Na2BiAsSnS6 (P3)

Na2BiAsSnS6 was derived from K2As2SnS6 (P-3) by replacing 50% of the As by Bi in an ordered pattern, then replacing K by Na.

Method
We optimised the atoms and lattice with plane-wave r2SCAN in VASP, keeping the symmetry. For comparison we relaxed it with LDA (VASP) and the machine-learned potential MACE-MPA-0.

Computing times, on virtual CPUs of a shared server
Method | k-points | One run
r2SCAN (VASP) | 6×6×5 | not given
r2SCAN (GPAW) | 6×6×5 | 14 min on 8 CPUs
LDA (VASP) | 6×6×5 | not given
MACE-MPA-0 | n/a | under 1 s on 1 CPU
One run is the wall time to compute the 11-atom cell from scratch, at fixed geometry with those k-points, plus any analysis of its bands, orbitals and charges, which differs between methods.

Spin-orbit coupling is left out of the properties listed below, though the crystal holds Bi. The formation energy's elemental references include the S8 molecule.

Properties
Property | r2SCAN | LDA | MACE-MPA-0
Band gap (eV) | 1.16 | 0.83 | n/a
Formation energy (eV/atom) | −0.664 | −0.645 | −0.552
Volume per atom (Å³) | 23.93 | 22.43 | 24.65
Bulk modulus (GPa) | n/a | n/a | 27
Harmonic-mean electron mass (m_e) | 0.454 | 0.470 | n/a
Harmonic-mean hole mass (m_e) | 1.02 | 0.87 | n/a

In r2SCAN the gap is indirect; the valence edge is mainly S p; the conduction edge is mainly Sn s and S p.

Stability
At 0 K, MACE-MPA-0 finds no imaginary vibration at the zone centre.

Structure
The crystal is trigonal, P3 (No. 143), with a = 6.704 Å, c = 6.761 Å. Its sites are S 3d (0.0473, 0.3292, 0.240), 3d (0.3400, 0.2639, 0.776); Na 1b (1/3, 2/3, 0.533), 1c (2/3, 1/3, 0.428); Bi 1b (1/3, 2/3, 0.018); As 1c (2/3, 1/3, 0.949); Sn 1a (0, 0, 0.025). Sn has 6 S at 2.53 to 2.67 Å.